Hf3Pd2Sn3 (P-62m)

This crystal was derived from Hf3Pd2In3 (P-62m) by replacing In by Sn.

We optimised the atoms and lattice with plane-wave r2SCAN in our DFT code, keeping the symmetry. For comparison we relaxed it with the hybrid HSE06 (our DFT code), PBEsol (our DFT code) and the machine-learned potential PET-MAD-S 1.6.

Computing times, on virtual CPUs of a shared AMD EPYC server
Method | k-points | One run
r2SCAN (our DFT code) | 6×6×11 | 94 s on 1 CPU
r2SCAN (VASP) | 6×6×11 | not given
PBEsol (our DFT code) | 6×6×11 | 70 s on 1 CPU
TM (VASP) | 6×6×11 | not given
r2SCAN+SOC (our DFT code) | 6×6×11 | 2.1 min on 2 CPUs
HSE03 (our DFT code) | 5×5×9 | 2 min on 8 CPUs
HSE06 (our DFT code) | 5×5×9 | 2.4 min on 8 CPUs
PET-MAD-S 1.6 | n/a | under 1 s on 1 CPU
PBEsol+DMFT (w2dynamics) | 12×6×6 | not given
One run is the wall time to compute the 8-atom cell from scratch, at fixed geometry with those k-points, plus any analysis of its bands, orbitals and charges, which differs between methods. DMFT's k-points and times are for primitive cells, which can have fewer atoms, and one run covers its bands and all the iterations of its loop.

A machine-learned potential finds that this structure, once disturbed, distorts and gains at least 13 meV per atom. HSE06 tends to make a metal's bands too wide and its moments too large, so a GGA is often nearer to measurement. The density of states is a broadened average over interpolated bands, and can be 20% or more from the value at the Fermi level itself.

The crystal is hexagonal (P-62m). Its primitive cell in extended XYZ format, in Å:
8
Lattice="7.6428 0 0 -3.8214 6.6189 0 0 0 3.2025" pbc="T T T"
Pd 0 4.413 1.601
Pd 3.821 2.206 1.601
Sn 5.614 0 1.601
Sn 1.014 1.757 1.601
Sn -2.807 4.862 1.601
Hf 2.883 0 0
Hf 2.38 4.122 0
Hf -1.442 2.497 0

Formation energy (eV/atom): r2SCAN gives −0.515, HSE06 gives −0.592, PBEsol gives −0.567, PET-MAD-S 1.6 gives −0.525
Volume per atom (Å³): r2SCAN gives 20.25, HSE06 gives 20.36, PBEsol gives 19.76, PET-MAD-S 1.6 gives 20.32
Bulk modulus (GPa): PET-MAD-S 1.6 gives 112
Density of states at E_F (states/eV per atom): r2SCAN gives 0.48, HSE06 gives 0.38, PBEsol gives 0.51

It has no band gap in r2SCAN. It has none in HSE03 or HSE06 either. Dynamical mean-field theory (PBEsol+DMFT in w2dynamics; U = 5.1 eV and J = 0.7 eV on Pd d) describes the paramagnet at 600 K. Such results depend on U and J. The paramagnet is a Fermi liquid. It has a mass enhancement of 1.0 and no large unscreened d moment.

At 0 K, PET-MAD-S 1.6 finds it unstable, with imaginary vibration in a supercell of 32 atoms (down to 72i cm⁻¹).